Relaxed structures: GeO2

In GeO2, one Ge atom in 12 was replaced by Al or Sb. All runs used one cell of 36 atoms, in which the atoms and the lattice relaxed.

Al substituting for Ge in GeO2 (I-4), 1 in 12, spin-polarized, relaxed in r2SCAN:
36
Lattice="0.1545 9.0539 -0.0054 9.0539 0.1545 0.0051 4.5999 4.6087 -7.638" pbc="T T T"
Ge 6.234 12.062 -7.594
O 4.644 6.117 -7.038
O 4.659 11.778 -6.909
O 7.446 11.936 -6.362
O 10.95 12 -6.381
O 7.391 6.457 -6.328
O 10.983 6.497 -6.34
O 7.467 9.189 -5.783
O 11.012 9.264 -5.797
Ge 7.643 7.589 -5.077
Ge 10.796 7.686 -5.08
Ge 7.665 10.769 -5.081
Ge 10.822 10.85 -5.079
O 9.237 11.032 -4.364
O 9.233 7.451 -4.346
O 2.979 10.934 -3.864
O 2.931 7.385 -3.822
O 6.48 7.433 -3.779
O 6.482 10.935 -3.822
O 2.841 4.633 -3.292
O 6.423 4.637 -3.275
Ge 2.98 3.043 -2.561
Ge 6.16 3.065 -2.557
Ge 3.077 6.196 -2.559
Ge 6.241 6.222 -2.56
O 4.581 2.868 -1.855
O 4.655 6.412 -1.841
O 1.849 2.791 -1.31
O 7.328 2.846 -1.275
O 7.391 6.35 -1.258
O 1.888 6.383 -1.298
O 7.324 9.113 -0.734
O 1.662 9.098 -0.605
Ge 7.454 1.634 -0.044
Al 1.706 1.706 0
Ge 7.536 7.536 0

Al substituting for Ge in GeO2 (I-4), 1 in 12, spin-polarized, relaxed in PBEsol:
36
Lattice="0.0803 9.0775 -0.0028 9.0778 0.0803 0.0027 4.5768 4.5812 -7.6347" pbc="T T T"
Ge 6.209 12.034 -7.622
O 4.574 6.181 -6.991
O 4.616 11.797 -6.908
O 7.418 11.915 -6.366
O 10.912 11.956 -6.37
O 7.325 6.405 -6.321
O 10.871 6.414 -6.349
O 7.403 9.159 -5.804
O 10.962 9.186 -5.815
Ge 7.579 7.564 -5.073
Ge 10.734 7.608 -5.073
Ge 7.61 10.741 -5.078
Ge 10.772 10.775 -5.083
O 9.165 7.401 -4.316
O 9.19 10.982 -4.342
O 2.919 10.891 -3.854
O 2.866 7.368 -3.817
O 6.389 7.419 -3.786
O 6.41 10.909 -3.817
O 2.819 4.589 -3.32
O 6.402 4.612 -3.293
Ge 2.983 3.003 -2.564
Ge 6.16 3.033 -2.555
Ge 3.027 6.158 -2.561
Ge 6.195 6.195 -2.554
O 4.577 2.827 -1.831
O 4.606 6.384 -1.82
O 1.822 2.746 -1.317
O 7.332 2.843 -1.265
O 1.835 6.292 -1.282
O 7.377 6.336 -1.268
O 7.297 9.117 -0.729
O 1.679 9.074 -0.646
Al 1.639 1.639 -0.001
Ge 7.453 1.632 -0.011
Ge 7.53 7.53 -0.001

Al substituting for Ge in GeO2 (I-4), 1 in 12, spin-polarized, relaxed in HSE06:
36
Lattice="0.1764 9.1095 -0.0053 9.1109 0.1764 0.0049 4.6396 4.6474 -7.7446" pbc="T T T"
Ge 6.288 12.154 -7.697
O 4.703 6.154 -7.191
O 4.708 11.84 -7.054
O 7.476 11.995 -6.451
O 11.068 12.064 -6.473
O 7.431 6.55 -6.418
O 11.126 6.593 -6.428
O 7.518 9.262 -5.812
O 11.119 9.348 -5.827
Ge 10.895 7.756 -5.155
Ge 7.728 10.854 -5.155
Ge 10.912 10.946 -5.15
Ge 7.712 7.649 -5.148
O 9.318 7.502 -4.468
O 9.312 11.131 -4.482
O 2.94 7.411 -3.875
O 6.577 11.047 -3.875
O 2.981 11.051 -3.92
O 6.582 7.452 -3.83
O 2.856 4.678 -3.278
O 6.484 4.672 -3.263
Ge 3.003 3.072 -2.597
Ge 6.208 3.088 -2.589
Ge 3.109 6.255 -2.591
Ge 6.3 6.272 -2.595
O 4.615 2.878 -1.933
O 4.701 6.48 -1.919
O 1.904 2.791 -1.327
O 7.348 2.836 -1.293
O 7.417 6.427 -1.272
O 1.947 6.484 -1.317
O 7.374 9.177 -0.695
O 1.681 9.172 -0.559
Ge 7.51 1.649 -0.047
Al 1.739 1.738 0
Ge 7.59 7.588 0

Sb substituting for Ge in GeO2 (I-4), 1 in 12, spin-polarized, relaxed in r2SCAN:
36
Lattice="0.04 8.9093 -0.0717 8.9129 0.0401 0.072 4.4156 4.5353 -7.907" pbc="T T T"
Ge 6.044 11.871 -7.933
O 4.425 6.441 -7.291
O 4.453 11.702 -7.227
O 7.179 11.537 -6.659
O 10.565 11.728 -6.698
O 10.675 6.243 -6.5
O 7.01 6.009 -6.086
O 10.704 8.958 -6.043
O 7.149 8.84 -5.895
Ge 10.483 10.57 -5.405
Ge 7.338 10.48 -5.291
Ge 10.558 7.422 -5.218
Ge 7.39 7.335 -5.017
O 8.932 10.735 -4.618
O 9.022 7.213 -4.41
O 2.845 10.808 -4.33
O 2.805 7.304 -3.985
O 6.208 10.695 -3.985
O 6.31 7.337 -3.657
O 2.681 4.607 -3.496
O 6.2 4.512 -3.289
Ge 2.801 2.972 -2.894
Ge 2.889 6.14 -2.683
Ge 5.945 2.919 -2.612
Ge 6.037 6.065 -2.505
O 4.304 2.729 -2.014
O 4.428 6.287 -1.863
O 1.473 2.589 -1.828
O 1.714 6.251 -1.397
O 6.997 2.767 -1.239
O 7.201 6.15 -1.217
O 7.21 8.95 -0.751
O 1.943 8.917 -0.689
Ge 7.338 1.63 0.03
Sb 1.834 1.834 -0.003
Ge 7.384 7.381 -0.002

Sb substituting for Ge in GeO2 (I-4), 1 in 12, spin-polarized, relaxed in PBEsol:
36
Lattice="0.06 8.9323 -0.0741 8.9337 0.0601 0.0745 4.4336 4.5592 -7.8864" pbc="T T T"
Ge 6.073 11.905 -7.924
O 4.429 6.444 -7.222
O 4.483 11.73 -7.192
O 10.599 11.801 -6.672
O 7.231 11.61 -6.645
O 10.673 6.278 -6.478
O 7.113 6.039 -6.094
O 10.75 9.012 -6.048
O 7.182 8.883 -5.913
Ge 10.525 10.623 -5.381
Ge 7.374 10.525 -5.283
Ge 10.594 7.478 -5.198
Ge 7.435 7.382 -5.011
O 8.968 10.786 -4.582
O 9.062 7.287 -4.353
O 2.879 10.819 -4.3
O 2.847 7.349 -3.977
O 6.223 10.717 -3.977
O 6.316 7.375 -3.668
O 2.729 4.63 -3.532
O 6.227 4.531 -3.305
Ge 2.822 3.001 -2.879
Ge 2.92 6.159 -2.684
Ge 5.966 2.939 -2.6
Ge 6.065 6.09 -2.508
O 4.322 2.746 -1.974
O 1.478 2.674 -1.799
O 4.456 6.315 -1.837
O 1.722 6.235 -1.401
O 7.046 2.801 -1.234
O 7.247 6.168 -1.221
O 7.232 8.984 -0.769
O 1.943 8.927 -0.739
Ge 7.347 1.64 0.041
Sb 1.82 1.82 -0.002
Ge 7.413 7.412 -0.001

Sb substituting for Ge in GeO2 (I-4), 1 in 12, spin-polarized, relaxed in HSE06:
36
Lattice="0.0362 8.9884 -0.0638 8.9932 0.0363 0.0641 4.461 4.5659 -7.9855" pbc="T T T"
Ge 6.097 11.956 -8.009
O 4.462 6.484 -7.412
O 4.493 11.776 -7.347
O 10.698 11.787 -6.759
O 7.203 11.605 -6.719
O 10.801 6.33 -6.573
O 7.046 6.102 -6.163
O 10.812 9.036 -6.047
O 7.205 8.929 -5.91
Ge 10.581 10.657 -5.449
Ge 10.647 7.48 -5.275
Ge 7.407 10.575 -5.34
Ge 7.452 7.404 -5.081
O 9.013 10.837 -4.71
O 9.093 7.261 -4.516
O 2.838 10.931 -4.353
O 2.789 7.322 -4.021
O 6.306 10.826 -4.021
O 6.4 7.364 -3.704
O 2.7 4.632 -3.469
O 6.27 4.547 -3.275
Ge 2.84 2.988 -2.909
Ge 2.917 6.184 -2.706
Ge 6.01 2.942 -2.642
Ge 6.094 6.117 -2.54
O 4.364 2.738 -2.077
O 4.475 6.35 -1.938
O 1.536 2.58 -1.83
O 1.77 6.331 -1.404
O 7.035 2.746 -1.258
O 7.229 6.237 -1.234
O 7.253 9.023 -0.702
O 1.95 8.988 -0.639
Ge 7.395 1.637 0.027
Sb 1.828 1.828 -0.002
Ge 7.443 7.439 -0.002
